Cubic Y4BiAs3 from first principles

Y4BiAs3 was modelled from YAs (Fm-3m) by replacing 25% of the As by Bi in an ordered pattern.

How was it computed?
PBEsol: plane-wave DFT (VASP), gave the structure
PET-OMAD-S: machine-learned potential, relaxed for itself

Computing times, on virtual CPUs of a shared server
Method | k-points | Work | Runs | Total CPU time
PBEsol (VASP) | 6×6×6 | 5 cells of 8 atoms, relaxed, with phonons, elastic constants and thermal expansion | 127 | 31 h
LAK (VASP) | 6×6×6 | 5 cells of 8 atoms, fixed geometry | 20 | 62 min
PET-OMAD-S | n/a | 5 cells of 8 atoms, relaxed, with phonons, elastic constants and thermal expansion | 125 | 0.7 min
This crystal was computed as one of a series. A total includes any relaxation, mostly from another method's geometry, and further runs for band edges, spin states, other properties or references, whose cells and meshes can differ.

The thermal expansion is from quasi-harmonic theory to first order, for the perfect crystal. Against 85 measured crystals, PBEsol's mean coefficient was typically 8% off in insulators and 12% in metals, mostly too low, and one time in ten a quarter off or more. The phonons were computed in supercells, with k-meshes of their own. The learned potential's expansion is only a rough guide: typically 10% off PBEsol's, and at times a third or more. The heat capacity is that of harmonic phonons and any free electrons at the static lattice, with the work of expansion. Against 97 measured crystals, PBEsol's heat capacity was typically 1.5% off, and one time in ten 5% or more. A review of the runs doubts the mean linear thermal expansion coefficient at 300 K from PBEsol (VASP), as the k-mesh, or the interpolation on it, may be too coarse.

Where are the atoms?
data_Y4BiAs3
_symmetry_space_group_name_H-M 'Pm-3m'
_symmetry_Int_Tables_number 221
_cell_length_a 5.884
_cell_length_b 5.884
_cell_length_c 5.884
_cell_angle_alpha 90
_cell_angle_beta 90
_cell_angle_gamma 90
loop_
_atom_site_label
_atom_site_fract_x
_atom_site_fract_y
_atom_site_fract_z
Bi1 0.5 0.5 0.5
As1 0 0 0.5
Y1 0 0 0
Y2 0 0.5 0.5

What does the calculation predict?
Formation energy (eV/atom): PBEsol gives −1.360, PET-OMAD-S gives −1.366
Volume per atom (Å³): PBEsol gives 25.46, PET-OMAD-S gives 25.53
Mean linear thermal expansion coefficient at 300 K (10⁻⁶/K): PBEsol gives 10.7, PET-OMAD-S gives 7.8
Heat capacity at constant pressure at 300 K (J/(K·mol of atoms)): PBEsol gives 24.3, PET-OMAD-S gives 24.2

It has no band gap in PBEsol.

What is known of its stability?
At 0 K, PBEsol finds no imaginary vibration at the zone centre. Its PBEsol energy of mixing from YAs and YBi in the Fm-3m structure is +73 meV/atom.